Relaxed structures from a DFT study of interstitial N in ZrO2 (P21/c)

They can include metastable forms and reference structures, such as a clean host or a free molecule. Learned potentials proposed many of the starting structures, and made any amorphous part.

A periodic cell (NO48Zr24, charge +1), relaxed in r2SCAN:
73
Lattice="6.0144 -5.2253 -5.2696 6.0144 5.2253 -5.2696 3.4302 0 10.5104" pbc="T T T"
O 8.561 0.911 -7.119
Zr 10.29 -0.197 -6.833
Zr 7.368 2.386 -6.373
O 9.045 -1.623 -6.04
O 10.967 1.263 -5.422
O 6.266 -1.269 -5.184
O 11.424 -1.293 -5.172
O 6.283 3.959 -5.156
O 8.159 -3.554 -4.588
O 8.161 1.707 -4.5
Zr 9.842 -2.405 -4.21
Zr 9.863 2.826 -4.192
Zr 4.736 2.834 -4.097
Zr 6.977 0.204 -3.775
Zr 12.094 0.194 -3.775
O 8.657 -0.936 -3.428
O 5.393 -3.88 -2.782
O 5.44 1.285 -2.77
O 10.525 1.324 -2.792
O 5.882 -1.379 -2.547
O 11.002 -1.36 -2.544
O 5.849 3.862 -2.516
O 2.771 1.04 -1.989
O 7.726 -4.34 -1.886
O 12.832 0.834 -1.837
O 7.725 0.871 -1.842
Zr 4.409 -0.297 -1.55
Zr 9.418 -0.233 -1.543
Zr 14.541 -0.246 -1.52
Zr 6.546 -2.871 -1.127
Zr 6.508 2.375 -1.129
O 8.259 -1.759 -0.808
O 3.068 -1.66 -0.83
O 8.215 3.483 -0.827
O 4.94 1.23 -0.152
O 10.079 1.236 -0.14
O 5.449 -1.303 0.095
O 10.587 -1.308 0.105
O 7.294 -3.538 0.788
O 7.239 1.714 0.808
O 12.38 1.779 0.772
Zr 8.989 -2.398 1.102
Zr 8.944 2.78 1.081
Zr 0.934 0.231 1.474
Zr 6.054 0.197 1.522
Zr 11.237 0.226 1.492
O 13.04 -0.722 1.694
O 2.643 -0.911 1.802
O 7.771 -0.884 1.802
O 7.809 4.317 1.824
O 9.703 -3.917 2.489
O 4.482 1.342 2.482
O 9.636 1.363 2.506
O 4.973 -1.358 2.72
O 10.067 -1.282 2.706
O 10.148 3.891 2.728
O 6.772 0.864 3.496
Zr 3.395 -0.245 3.693
Zr 8.524 -0.192 3.722
Zr 5.645 -2.86 4.118
Zr 10.771 -2.731 4.075
Zr 5.589 2.433 4.102
O 7.371 -1.758 4.399
O 7.361 3.418 4.468
O 9.208 -3.949 5.089
O 4.114 1.217 5.127
O 9.221 1.28 5.135
O 4.519 -1.335 5.337
Zr 8.12 -2.417 6.311
O 6.327 1.744 6.274
Zr 5.102 0.033 6.729
O 6.932 -0.884 7.047
N 6.36 2.224 7.706

A periodic cell (NO96Zr48, charge -3), relaxed in r2SCAN:
145
Lattice="-4.2916 10.4506 -5.2504 -4.2916 -10.4506 -5.2504 -6.8758 0 10.5295" pbc="T T T"
Zr -7.675 0.213 -9.019
O -8.772 -1.351 -7.774
O -6.893 0.893 -7.189
O -6.943 -4.358 -7.047
Zr -10.357 -0.234 -6.787
Zr -8.108 2.378 -6.439
Zr -8.112 -2.82 -6.346
O -6.415 3.522 -6.087
O -6.4 -1.706 -6.049
O -4.536 -9.189 -5.387
O -4.556 -3.954 -5.354
O -9.697 1.281 -5.39
O -4.523 1.25 -5.394
O -4.555 6.475 -5.368
O -9.215 -1.261 -5.165
O -9.192 3.914 -5.137
O -7.256 1.588 -4.757
O -7.383 -3.458 -4.396
O -7.37 6.957 -4.417
Zr -5.645 -7.62 -4.175
Zr -5.656 8.04 -4.158
Zr -10.768 -2.385 -4.129
Zr -5.657 -2.337 -4.093
Zr -5.687 2.768 -4.141
Zr -8.546 0.307 -3.795
Zr -8.554 -5.003 -3.706
Zr -3.407 -4.991 -3.723
Zr -3.418 0.205 -3.718
Zr -8.548 5.411 -3.712
Zr -3.424 5.419 -3.73
O -6.817 -6.1 -3.455
O -11.961 -0.872 -3.429
O -6.868 -0.825 -3.423
O -6.825 4.309 -3.42
O -4.973 -9.113 -2.772
O -4.892 1.367 -2.754
O -10.11 -3.859 -2.724
O -5.004 -3.877 -2.73
O -10.112 1.299 -2.73
O -4.978 6.565 -2.736
O -4.502 -6.557 -2.545
O -9.62 -1.326 -2.526
O -4.482 -1.327 -2.534
O -9.645 3.844 -2.509
O -4.498 3.888 -2.48
O -7.511 1.477 -2.375
O -7.854 -4.484 -1.756
O -2.664 -4.322 -1.819
O -12.947 0.853 -1.786
O -2.62 0.875 -1.802
O -7.785 6.083 -1.787
Zr -6.072 -5.457 -1.514
Zr -11.171 -0.226 -1.498
Zr -6.059 4.991 -1.489
Zr -6.401 -0.112 -1.436
Zr -8.897 -2.79 -1.079
Zr -3.902 -2.778 -1.107
Zr -3.858 2.369 -1.098
Zr -8.977 7.612 -1.096
Zr -8.867 2.277 -1.018
N -7.084 -1.958 -0.901
O -7.228 -7.004 -0.806
O -2.106 -1.755 -0.83
O -12.42 -1.749 -0.813
O -2.105 3.473 -0.831
O -7.239 8.7 -0.817
O -7.247 3.524 -0.703
O -8.24 0.365 -0.445
O -10.582 -3.987 -0.062
O -5.364 -4.03 -0.088
O -10.64 1.301 -0.1
O -5.444 1.315 -0.068
O -10.552 6.5 -0.098
O -5.401 6.503 -0.108
O -10.064 -6.514 0.143
O -10.132 -1.321 0.125
O -10.087 3.993 0.122
O -4.899 3.972 0.143
O -4.848 -1.252 0.171
O -8.22 -8.715 0.849
O -13.407 -3.497 0.849
O -3.076 1.727 0.816
O -13.384 1.753 0.817
O -8.245 7.009 0.849
O -8.261 -3.478 0.886
Zr -6.477 -7.622 1.13
Zr -11.644 -2.414 1.115
Zr -6.49 -2.416 1.051
Zr -11.612 2.821 1.11
O -8.408 2.115 1.193
Zr -6.521 2.87 1.193
Zr -9.284 0.234 1.428
Zr -9.418 -5.012 1.549
Zr -4.281 0.211 1.532
Zr -9.398 5.444 1.54
O -7.675 -6.1 1.807
O -12.84 -0.902 1.81
O -2.514 -0.865 1.807
O -12.843 4.354 1.822
O -7.583 4.534 1.813
O -7.627 -0.895 1.855
O -5.815 -3.915 2.529
O -10.978 1.338 2.515
O -10.985 6.572 2.529
O -11.001 -3.895 2.552
O -5.842 1.336 2.553
O -10.498 -1.362 2.742
O -10.519 -6.578 2.759
O -5.318 -1.35 2.778
O -10.508 3.894 2.765
O -5.352 3.865 2.774
O -10.502 9.102 2.758
O -8.669 -4.38 3.48
O -8.668 0.796 3.497
O -3.503 0.863 3.462
O -8.681 6.077 3.497
Zr -6.896 -5.463 3.737
Zr -12.046 -0.217 3.709
Zr -12.106 5.006 3.746
Zr -12.084 -5.446 3.757
Zr -6.923 -0.245 3.756
Zr -6.91 5.042 3.765
Zr -9.824 2.361 4.131
Zr -9.824 -8.061 4.161
Zr -9.85 -2.839 4.169
Zr -4.685 2.381 4.179
Zr -9.845 7.615 4.178
O -8.111 -6.967 4.435
O -8.087 3.466 4.417
O -8.099 -1.778 4.454
O -6.255 1.257 5.169
O -10.943 -6.491 5.378
O -10.938 -1.277 5.38
O -5.783 -1.272 5.391
O -10.972 3.918 5.411
O -10.951 9.166 5.376
O -9.096 -3.478 6.095
O -9.084 1.739 6.078
Zr -7.355 -2.402 6.374
Zr -7.369 2.819 6.364
Zr -5.11 0.209 6.804
O -8.529 -0.868 7.074
O -8.547 4.354 7.073
O -6.689 1.341 7.777
Zr -7.797 -0.231 8.995

A periodic cell (NO96Zr48, charge -1), relaxed in r2SCAN:
145
Lattice="-4.2916 10.4506 -5.2504 -4.2916 -10.4506 -5.2504 -6.8758 0 10.5295" pbc="T T T"
Zr -7.67 0.228 -8.988
O -8.763 -1.342 -7.758
O -6.921 0.886 -7.067
O -6.929 -4.358 -7.05
Zr -10.336 -0.214 -6.765
Zr -8.103 -2.829 -6.346
Zr -8.11 2.397 -6.334
O -6.372 -1.739 -6.067
O -6.395 3.491 -6.004
O -4.515 -9.17 -5.368
O -4.523 -3.956 -5.373
O -4.535 1.272 -5.358
O -4.532 6.5 -5.352
O -9.687 1.272 -5.348
O -9.193 -1.265 -5.128
O -7.352 -3.483 -4.426
O -7.358 1.738 -4.414
O -7.351 6.981 -4.42
Zr -5.633 -7.624 -4.142
Zr -10.768 -2.393 -4.137
Zr -5.613 -2.396 -4.149
Zr -5.624 2.83 -4.129
Zr -5.618 8.065 -4.143
Zr -8.538 -5.008 -3.717
Zr -3.374 -5.028 -3.711
Zr -8.542 0.22 -3.708
Zr -3.379 0.22 -3.726
Zr -8.53 5.444 -3.72
Zr -3.39 5.442 -3.719
O -6.813 -6.1 -3.432
O -11.946 -0.873 -3.443
O -6.805 -0.874 -3.438
O -6.793 4.366 -3.43
O -4.956 -9.108 -2.737
O -10.114 -3.883 -2.728
O -4.953 -3.887 -2.739
O -10.117 1.336 -2.717
O -4.959 1.339 -2.729
O -4.96 6.574 -2.729
O -4.495 -6.577 -2.489
O -9.631 -1.344 -2.498
O -4.477 -1.347 -2.506
O -9.587 3.892 -2.526
O -4.479 3.878 -2.498
O -7.785 -4.356 -1.805
O -2.629 -4.334 -1.792
O -13.032 0.708 -1.756
O -7.783 0.876 -1.796
O -2.629 0.871 -1.803
O -7.779 6.099 -1.791
Zr -6.056 -5.446 -1.511
Zr -11.222 -0.235 -1.496
Zr -6.056 -0.219 -1.518
Zr -6.056 5.003 -1.507
O -11.915 2.926 -1.217
Zr -8.972 -2.831 -1.095
Zr -3.81 -2.825 -1.094
Zr -8.99 2.396 -1.081
Zr -3.821 2.387 -1.093
Zr -8.961 7.623 -1.086
O -7.235 -6.973 -0.797
O -12.378 -1.785 -0.799
O -7.234 -1.738 -0.817
O -2.079 -1.725 -0.808
O -7.232 3.476 -0.809
O -2.105 3.481 -0.818
O -7.225 8.711 -0.81
O -10.548 -3.966 -0.097
O -5.384 -3.956 -0.111
O -10.472 1.184 -0.067
O -5.394 1.263 -0.102
O -10.527 6.505 -0.096
O -5.385 6.493 -0.105
O -10.064 -6.497 0.128
O -4.913 -6.49 0.124
O -10.065 -1.309 0.143
O -4.91 -1.266 0.128
O -10.013 3.964 0.129
O -4.908 3.956 0.127
O -13.377 -3.491 0.849
O -8.203 -3.483 0.78
O -13.324 1.701 0.799
O -8.202 1.742 0.844
O -3.072 1.734 0.825
O -8.205 6.969 0.835
O -8.226 -8.697 0.866
Zr -6.489 -7.608 1.14
Zr -11.642 -2.403 1.13
Zr -6.487 -2.393 1.109
Zr -6.486 2.828 1.115
Zr -11.645 2.881 1.052
Zr -9.404 -4.978 1.533
Zr -9.406 0.215 1.549
Zr -4.252 0.216 1.543
Zr -9.397 5.447 1.543
O -7.658 -6.045 1.787
O -12.825 -0.877 1.835
O -7.662 -0.876 1.83
O -2.511 -0.864 1.819
O -7.656 4.362 1.821
O -12.894 4.273 1.998
O -10.992 -3.884 2.536
O -5.8 -3.861 2.516
O -10.977 1.347 2.55
O -5.817 1.346 2.53
O -10.983 6.556 2.534
O -10.495 -6.555 2.752
O -10.499 -1.342 2.765
O -5.337 -1.338 2.76
O -10.486 3.895 2.755
O -5.334 3.879 2.757
O -10.508 9.083 2.758
O -8.586 -4.191 3.339
O -8.646 0.876 3.468
O -3.492 0.87 3.466
O -8.647 6.092 3.467
Zr -6.903 -5.42 3.705
Zr -6.913 5 3.744
Zr -12.072 -5.454 3.762
Zr -12.063 -0.207 3.752
Zr -6.916 -0.217 3.752
Zr -12.073 4.989 3.776
Zr -9.776 -8.036 4.176
Zr -9.827 -2.829 4.165
Zr -9.84 2.394 4.162
Zr -4.677 2.394 4.175
Zr -9.837 7.608 4.173
O -8.1 3.482 4.447
O -8.111 -1.706 4.487
N -8.398 -6.474 4.746
O -6.251 1.268 5.156
O -10.991 -6.493 5.418
O -10.923 -1.26 5.4
O -5.768 -1.274 5.386
O -10.922 3.953 5.399
O -10.915 9.187 5.392
O -9.053 -3.532 6.072
O -9.082 1.742 6.092
Zr -7.347 -2.401 6.375
Zr -7.346 2.833 6.373
Zr -5.111 0.205 6.803
O -8.535 -0.881 7.093
O -8.539 4.347 7.089
O -6.694 1.352 7.77
Zr -7.76 -0.206 9.004

A periodic cell (NO96Zr48, charge +1), relaxed in r2SCAN:
145
Lattice="-4.2916 10.4506 -5.2504 -4.2916 -10.4506 -5.2504 -6.8758 0 10.5295" pbc="T T T"
Zr -7.592 0.183 -9.046
O -8.773 -1.344 -7.768
O -6.922 -4.327 -7.078
O -6.91 0.847 -7.083
Zr -10.332 -0.213 -6.779
Zr -8.103 2.364 -6.382
Zr -8.114 -2.812 -6.349
O -6.374 3.455 -6.09
O -6.385 -1.735 -6.023
O -4.526 -9.195 -5.387
O -4.537 -3.961 -5.36
O -9.682 1.272 -5.366
O -4.522 1.268 -5.364
O -4.579 6.461 -5.366
O -9.2 -1.262 -5.131
O -7.357 -3.49 -4.422
O -7.343 1.735 -4.449
O -7.378 6.969 -4.429
Zr -5.63 -7.645 -4.133
Zr -10.773 -2.388 -4.14
Zr -5.626 -2.396 -4.135
Zr -5.619 2.832 -4.149
Zr -5.655 8.064 -4.127
Zr -8.535 -5.007 -3.717
Zr -3.395 -5.002 -3.72
Zr -8.507 0.221 -3.742
Zr -3.392 0.224 -3.727
Zr -8.543 5.438 -3.728
Zr -3.387 5.442 -3.733
O -6.807 -6.112 -3.428
O -6.798 -0.863 -3.43
O -11.934 -0.848 -3.39
O -6.805 4.351 -3.444
O -4.944 -9.13 -2.762
O -10.113 -3.879 -2.729
O -4.972 -3.889 -2.729
O -10.099 1.353 -2.732
O -4.965 1.351 -2.732
O -4.96 6.571 -2.742
O -4.476 -6.581 -2.517
O -9.581 -1.357 -2.502
O -4.481 -1.343 -2.502
O -9.63 3.883 -2.51
O -4.471 3.887 -2.509
O -7.789 -4.373 -1.785
O -2.652 -4.369 -1.804
O -7.79 0.877 -1.798
O -2.631 0.882 -1.811
O -7.783 6.095 -1.806
O -13.05 0.651 -1.593
Zr -6.048 -5.461 -1.514
Zr -6.054 -0.214 -1.508
Zr -11.031 -0.139 -1.527
Zr -6.037 5.025 -1.524
Zr -8.953 -2.852 -1.095
Zr -3.833 -2.834 -1.096
Zr -8.921 2.439 -1.086
Zr -3.823 2.398 -1.094
Zr -8.959 7.614 -1.102
O -7.247 -6.981 -0.79
O -7.244 -1.739 -0.804
O -2.107 -1.744 -0.826
O -12.617 -1.544 -0.809
O -7.213 3.509 -0.792
O -2.084 3.48 -0.812
O -7.239 8.72 -0.8
N -12.847 -0.189 -0.354
O -5.41 -3.963 -0.106
O -10.57 -3.935 -0.104
O -10.465 1.33 -0.104
O -5.396 1.276 -0.1
O -10.548 6.509 -0.1
O -5.392 6.504 -0.11
O -10.071 -6.485 0.141
O -4.906 -6.5 0.11
O -10.129 -1.27 0.117
O -4.92 -1.266 0.127
O -10.065 3.988 0.117
O -4.896 3.966 0.127
O -8.239 -3.471 0.842
O -3.068 1.736 0.827
O -8.193 1.757 0.846
O -8.217 6.979 0.822
O -8.245 -8.71 0.925
O -13.439 1.893 0.914
Zr -6.484 -7.614 1.106
Zr -6.486 -2.396 1.113
Zr -11.631 2.836 1.118
Zr -6.472 2.844 1.13
Zr -11.616 -2.445 1.177
Zr -9.392 -5.011 1.542
Zr -9.396 0.232 1.539
Zr -4.26 0.222 1.54
Zr -9.4 5.458 1.53
O -7.657 -6.073 1.807
O -7.675 -0.867 1.815
O -2.539 -0.871 1.823
O -12.8 4.397 1.793
O -7.675 4.371 1.83
O -12.853 -1.019 1.938
O -10.978 -3.879 2.543
O -5.828 -3.885 2.523
O -10.991 1.332 2.511
O -5.825 1.348 2.533
O -11.009 6.548 2.525
O -10.51 -6.543 2.77
O -10.477 -1.35 2.766
O -5.353 -1.345 2.752
O -10.492 3.878 2.754
O -5.347 3.88 2.769
O -8.636 6.182 3.438
O -8.661 -4.377 3.48
O -8.657 0.874 3.455
O -3.501 0.875 3.473
Zr -6.909 -5.438 3.736
Zr -6.925 -0.213 3.731
Zr -12.099 4.974 3.738
Zr -6.928 5.018 3.739
Zr -12.101 -5.435 3.76
Zr -12.065 -0.236 3.775
Zr -9.893 -7.963 4.216
Zr -9.832 -2.832 4.183
Zr -9.835 2.397 4.17
Zr -4.687 2.392 4.179
Zr -9.979 7.552 4.154
O -8.068 -7.044 4.385
O -8.098 -1.745 4.448
O -8.108 3.501 4.455
O -6.257 1.26 5.153
O -10.933 -6.491 5.384
O -10.92 -1.273 5.398
O -5.771 -1.267 5.373
O -10.925 3.952 5.387
O -10.985 9.131 5.387
O -9.066 6.945 6.023
O -9.098 -3.467 6.104
O -9.071 1.744 6.09
Zr -7.368 -2.397 6.36
Zr -7.347 2.831 6.376
Zr -5.132 0.157 6.761
O -8.526 -0.852 7.07
O -8.534 4.354 7.086
O -6.612 1.36 7.787
O -6.231 -1.369 7.994
Zr -7.796 -0.22 9.004

A periodic cell (NO96Zr48, charge +3), relaxed in r2SCAN:
145
Lattice="-4.2916 10.4506 -5.2504 -4.2916 -10.4506 -5.2504 -6.8758 0 10.5295" pbc="T T T"
Zr -7.69 0.214 -8.971
O -8.767 -1.333 -7.764
O -6.913 -4.358 -7.038
O -6.935 0.856 -7.049
Zr -10.354 -0.216 -6.76
Zr -8.124 -2.831 -6.35
Zr -8.118 2.372 -6.322
O -6.387 3.522 -6.153
O -6.367 -1.746 -6.086
O -4.539 1.264 -5.385
O -4.525 -9.199 -5.35
O -4.45 -3.916 -5.303
O -9.697 1.262 -5.341
O -4.535 6.488 -5.344
O -9.19 -1.271 -5.135
O -7.333 6.922 -4.464
O -7.365 -3.478 -4.425
O -7.355 1.75 -4.443
Zr -5.683 -7.677 -4.154
Zr -5.68 -2.337 -4.162
Zr -5.618 2.817 -4.151
Zr -10.762 -2.404 -4.139
Zr -5.631 8.064 -4.128
Zr -8.551 -5.017 -3.727
Zr -8.562 0.223 -3.723
Zr -3.383 0.198 -3.73
Zr -8.538 5.416 -3.718
Zr -3.376 5.435 -3.697
Zr -3.792 -5.041 -3.586
O -6.811 -0.835 -3.451
O -6.792 4.338 -3.455
O -6.777 -6.071 -3.441
O -11.948 -0.865 -3.434
O -4.954 1.335 -2.751
O -4.967 -9.103 -2.722
O -10.135 -3.895 -2.73
O -5.109 -3.842 -2.682
O -10.122 1.338 -2.716
O -4.949 6.57 -2.727
O -4.528 -6.571 -2.468
O -9.624 -1.352 -2.513
O -4.487 -1.355 -2.516
O -9.629 3.878 -2.492
O -4.473 3.869 -2.511
O -2.662 -4.366 -1.949
O -7.847 -4.391 -1.776
O -2.625 0.847 -1.822
O -7.786 0.873 -1.808
O -7.765 6.088 -1.815
O -12.965 0.825 -1.739
Zr -11.205 -0.247 -1.532
Zr -6.064 -0.226 -1.514
Zr -6.039 4.998 -1.522
Zr -6.166 -5.466 -1.435
Zr -8.989 -2.83 -1.088
Zr -3.829 -2.814 -1.065
Zr -8.936 2.403 -1.111
Zr -3.829 2.374 -1.113
Zr -8.923 7.606 -1.116
O -12.33 3.354 -0.9
O -7.275 -7.001 -0.79
O -12.381 -1.783 -0.825
O -7.243 -1.751 -0.809
O -2.091 -1.756 -0.8
O -7.226 3.48 -0.808
O -2.083 3.45 -0.827
O -7.217 8.697 -0.808
O -10.565 -3.967 -0.097
O -5.394 -3.978 -0.088
O -10.524 1.242 -0.107
O -5.402 1.248 -0.107
O -10.487 6.549 -0.1
O -5.39 6.483 -0.106
O -10.093 -6.507 0.128
O -4.934 -6.515 0.136
O -10.07 -1.275 0.116
O -4.909 -1.296 0.122
O -4.901 3.941 0.12
O -10.071 3.959 0.134
O -13.386 -3.482 0.846
O -8.232 -3.491 0.823
O -8.221 1.731 0.827
O -3.091 1.719 0.819
O -8.207 6.961 0.841
O -8.238 -8.687 0.86
O -13.402 1.852 0.917
Zr -11.536 2.64 1.027
Zr -6.493 -7.626 1.143
Zr -11.654 -2.404 1.097
Zr -6.487 -2.434 1.113
Zr -6.478 2.815 1.112
O -12.805 4.537 1.406
Zr -9.413 -5.017 1.525
Zr -9.35 0.182 1.529
Zr -4.272 0.191 1.546
Zr -9.374 5.439 1.533
O -7.66 -6.068 1.808
O -2.53 -0.884 1.822
O -12.809 -0.837 1.796
O -7.695 4.321 1.831
O -7.678 -0.925 1.86
O -11.002 -3.883 2.535
O -5.815 -3.901 2.527
O -10.939 1.291 2.514
O -5.852 1.315 2.529
O -11.025 6.569 2.522
O -10.501 -1.361 2.727
O -10.707 3.866 2.722
O -5.355 3.86 2.745
O -10.493 -6.573 2.779
O -5.349 -1.363 2.756
O -10.463 9.114 2.758
O -8.657 -4.313 3.425
O -8.654 0.844 3.468
O -3.515 0.858 3.461
O -8.701 6.05 3.47
Zr -6.927 -5.438 3.735
Zr -12.085 -0.207 3.737
Zr -6.923 4.993 3.744
Zr -12.079 -5.461 3.755
Zr -6.924 -0.23 3.75
Zr -12.045 5.069 3.857
Zr -9.874 -2.77 4.063
Zr -9.843 -8.061 4.165
Zr -9.841 2.38 4.164
Zr -4.714 2.371 4.163
Zr -9.819 7.617 4.184
O -8.123 -1.781 4.539
O -8.138 3.479 4.453
O -6.272 1.259 5.161
O -10.959 -6.483 5.424
O -10.899 -1.287 5.372
O -5.735 -1.237 5.386
O -10.927 3.96 5.394
O -10.929 9.169 5.388
N -8.232 -5.035 5.779
O -8.887 -3.948 6.007
O -9.083 1.709 6.076
Zr -7.176 -2.303 6.388
Zr -7.36 2.815 6.374
Zr -5.079 0.253 6.811
O -8.565 -1.007 7.109
O -8.529 4.342 7.103
O -6.697 1.333 7.791
Zr -7.783 -0.234 9.014

A periodic cell (NO96Zr48, charge -2, atomic moments summing to 0.7 μB), relaxed in r2SCAN:
145
Lattice="-4.2916 10.4506 -5.2504 -4.2916 -10.4506 -5.2504 -6.8758 0 10.5295" pbc="T T T"
Zr -7.675 0.222 -8.995
O -8.757 -1.342 -7.75
O -6.912 -4.352 -7.05
O -6.9 0.91 -7.067
Zr -10.307 -0.188 -6.759
Zr -8.022 2.469 -6.366
Zr -8.083 -2.82 -6.336
O -6.354 -1.742 -6.066
O -6.491 3.688 -5.718
O -4.553 -9.21 -5.38
O -4.501 -3.985 -5.39
O -9.629 1.314 -5.381
O -4.541 1.295 -5.351
O -4.517 6.478 -5.337
O -9.178 -1.249 -5.124
O -7.319 6.905 -4.46
O -7.329 -3.487 -4.425
O -7.308 1.705 -4.429
Zr -5.615 -7.609 -4.132
Zr -10.765 -2.385 -4.137
Zr -5.568 -2.434 -4.127
Zr -5.626 2.851 -4.051
Zr -5.624 8.042 -4.141
Zr -3.112 -5.165 -3.783
Zr -8.531 -4.997 -3.709
Zr -8.508 0.233 -3.718
Zr -3.379 0.228 -3.722
Zr -8.554 5.435 -3.678
Zr -3.375 5.451 -3.705
O -6.835 -6.109 -3.436
O -11.942 -0.865 -3.443
O -6.784 -0.9 -3.425
O -6.85 4.31 -3.281
O -4.935 -9.108 -2.76
O -10.115 -3.876 -2.721
O -4.946 -3.888 -2.72
O -10.109 1.337 -2.733
O -4.941 1.332 -2.697
O -4.953 6.57 -2.719
O -4.552 -6.569 -2.497
O -9.627 -1.339 -2.493
O -4.448 -1.348 -2.503
O -9.632 3.882 -2.488
O -4.469 3.888 -2.467
O -2.549 -4.355 -1.881
O -7.784 -4.339 -1.809
O -12.995 0.754 -1.798
O -7.764 0.885 -1.802
O -2.623 0.876 -1.796
O -7.76 6.135 -1.78
Zr -6.038 -5.426 -1.525
Zr -11.205 -0.215 -1.502
Zr -6.045 -0.229 -1.513
Zr -6.057 5.006 -1.468
Zr -3.797 -2.882 -1.136
Zr -8.967 -2.823 -1.093
Zr -8.995 2.411 -1.075
Zr -3.805 2.388 -1.068
Zr -8.95 7.637 -1.083
O -12.262 3.188 -1.045
O -7.245 -6.946 -0.79
O -12.383 -1.763 -0.803
O -2.075 -1.759 -0.823
O -7.234 -1.732 -0.801
O -7.229 3.478 -0.764
O -2.086 3.496 -0.804
O -7.213 8.74 -0.798
O -10.541 -3.953 -0.103
O -5.379 -3.948 -0.101
O -10.527 1.244 -0.09
O -5.381 1.259 -0.088
O -5.368 6.511 -0.088
O -10.484 6.558 -0.088
O -10.071 -6.489 0.124
O -4.92 -6.473 0.141
O -10.063 -1.274 0.14
O -4.891 -1.28 0.122
O -9.954 3.925 0.138
O -4.907 3.958 0.147
O -13.361 1.666 0.744
O -8.214 -8.703 0.847
O -13.367 -3.488 0.846
O -8.2 -3.48 0.792
O -8.197 1.721 0.842
O -3.054 1.735 0.833
O -8.187 6.966 0.843
Zr -6.482 -7.584 1.14
Zr -11.639 -2.389 1.127
Zr -6.474 -2.392 1.117
Zr -6.492 2.83 1.13
Zr -11.741 2.934 1.075
Zr -9.393 -4.98 1.525
Zr -9.417 0.241 1.545
Zr -4.24 0.211 1.539
Zr -9.428 5.441 1.527
O -7.675 -6.06 1.815
O -12.822 -0.875 1.843
O -7.668 -0.876 1.831
O -2.506 -0.882 1.819
O -7.669 4.358 1.835
O -13.153 3.712 2.421
O -10.998 -3.876 2.518
O -5.803 -3.862 2.534
O -5.803 1.346 2.533
O -10.999 6.558 2.538
O -10.958 1.365 2.553
O -10.481 -6.559 2.757
O -10.494 -1.331 2.77
O -5.327 -1.329 2.753
O -10.527 3.929 2.766
O -5.342 3.885 2.763
O -10.498 9.087 2.757
O -8.64 -4.224 3.361
O -8.636 0.884 3.469
O -3.471 0.883 3.456
O -8.657 6.094 3.462
Zr -6.912 -0.215 3.743
Zr -6.92 5.011 3.739
Zr -12.045 -5.445 3.765
Zr -7.012 -5.422 3.836
Zr -12.063 -0.195 3.759
Zr -12.071 4.929 3.832
Zr -9.837 -8.105 4.122
Zr -9.842 -2.806 4.182
Zr -9.842 2.391 4.163
Zr -4.661 2.404 4.17
Zr -9.838 7.604 4.168
O -8.091 -1.724 4.461
O -8.109 3.492 4.45
O -6.249 1.281 5.149
O -10.911 -6.564 5.38
O -5.762 -1.251 5.377
O -10.93 -1.235 5.394
O -10.914 3.934 5.428
O -10.92 9.162 5.397
N -8.171 -5.561 5.643
O -9.078 1.749 6.086
O -9.171 -3.305 6.17
Zr -7.356 -2.395 6.381
Zr -7.344 2.84 6.364
Zr -5.101 0.207 6.777
O -8.497 -0.812 7.073
O -8.527 4.351 7.09
O -6.684 1.349 7.769
Zr -7.777 -0.233 9.006
